Crystal record: LiTiZr2O6 (I4/m)

LiTiZr2O6 was built from LiRuPb2O6 (I4/m) by replacing Ru by Ti, then replacing Pb by Zr.

The geometry is from r2SCAN (VASP, 520 eV cutoff) under symmetry constraints. Single-point runs followed with RPA@r2SCAN (VASP). Values from PBEsol (ABINIT) and the machine-learned potential SevenNet-0 follow a separate relaxation.

Computing times, on virtual CPUs of a shared Intel Xeon server
Method | k-points | One run
r2SCAN (VASP) | 7×7×7 | not given
PBEsol (ABINIT) | 7×7×7 | 3.2 min on 16 CPUs
r2SCAN+SOC (VASP) | 7×7×7 | not given
v2-sregTM (VASP) | 7×7×7 | not given
MS2 (VASP) | 7×7×7 | not given
RPA@r2SCAN (VASP) | n/a | not given
SevenNet-0 | n/a | under 1 s on 1 CPU
One run is the wall time to compute the 10-atom cell from scratch, at fixed geometry with those k-points, plus any analysis of its bands, orbitals and charges, which differs between methods. The RPA's time for a cell covers about twenty starts of its program, on the primitive cell and several k-meshes, which count as one run.

A machine-learned potential finds that this structure, once disturbed, distorts and gains at least 267 meV per atom. The RPA's numerical error is about 5 meV per atom in a crystal with a clear gap and 15 in one without, or at times three times that, so it doesn't resolve smaller differences. The density of states is a broadened average over interpolated bands, and can be 20% or more from the value at the Fermi level itself.

Property | r2SCAN | PBEsol | RPA@r2SCAN | SevenNet-0
Formation energy (eV/atom) | −2.979 | −2.771 | −2.854 | −2.705
Volume per atom (Å³) | 10.15 | 9.94 | n/a | 10.50
Density of states at E_F (states/eV per atom) | 0.28 | 0.29 | n/a | n/a

It has no band gap in r2SCAN, and the states at the Fermi level are mainly Zr d and Ti d. The hybrid HSE06 in the program VASP has no result, as it failed a test of convergence.

At 0 K, SevenNet-0 finds it unstable, with imaginary vibration at the zone centre (down to 287i cm⁻¹).

Tetragonal, I4/m (No. 87), with a = 5.258 Å, c = 7.341 Å
Li 2a (0, 0, 0)
O 4e (0, 0, 0.246), 8h (0.165, 0.345, 0)
Ti 2b (0, 0, 1/2)
Zr 4d (0, 1/2, 1/4)